Computed properties of Zr4GaZnC2 (P-6m2)

Zr4GaZnC2 was derived from Zr4GaSnC2 (P-6m2) by replacing Sn by Zn.

Method
Our DFT code relaxed the cell in PBEsol, with our DFT code's soft PAW datasets, plane waves to 420 eV, Gaussian smearing of 0.1 eV. A copy was also relaxed with the hybrid HSE06 (our DFT code), the machine-learned potential PET-OMAD-S and r2SCAN (our DFT code).

Computing times, on virtual CPUs of a shared AMD EPYC server
Method | k-points | One run
PBEsol (our DFT code) | 14×14×3 | 46 s on 1 CPU
r2SCAN (our DFT code) | 14×14×3 | 67 s on 1 CPU
HSE03 (our DFT code) | 11×11×3 | 71 s on 6 CPUs
HSE06 (our DFT code) | 11×11×3 | 68 s on 6 CPUs
PET-OMAD-S | n/a | under 1 s on 1 CPU
One run is the wall time to compute the 8-atom cell from scratch, at fixed geometry with those k-points, plus any analysis of its bands, orbitals and charges, which differs between methods.

The formation energy's elemental references include diamond-cubic C. HSE06 tends to make a metal's bands too wide and its moments too large, so a GGA is often nearer to measurement. The density of states is a broadened average over interpolated bands, and can be 20% or more from the value at the Fermi level itself.

Structure
Hexagonal, P-6m2 (No. 187), with a = 3.288 Å, c = 14.181 Å
C 2h (1/3, 2/3, 0.2488)
Ga 1e (2/3, 1/3, 0)
Zr 2i (2/3, 1/3, 0.3381), 2g (0, 0, 0.1601)
Zn 1b (0, 0, 1/2)

Properties
Property | PBEsol | HSE06 | PET-OMAD-S | r2SCAN
Formation energy (eV/atom) | −0.674 | −0.746 | −0.701 | −0.738
Volume per atom (Å³) | 16.59 | 17.05 | 16.54 | 17.04
Bulk modulus (GPa) | 125 | 124 | 113 | n/a
Density of states at E_F (states/eV per atom) | 0.63 | 0.46 | n/a | 0.56
Shear modulus (GPa) | 37 | 59 | 62 | n/a
Highest phonon at Γ (cm⁻¹) | 574 | 577 | 575 | n/a

It has no band gap in PBEsol, and the states at the Fermi level are mainly Zr d. It has none in HSE03 or HSE06 either.

Stability
At 0 K, PBEsol finds an imaginary vibration in a supercell of 400 atoms, which may only come from too few k-points, though PBEsol in the program VASP finds no imaginary vibration at the zone centre.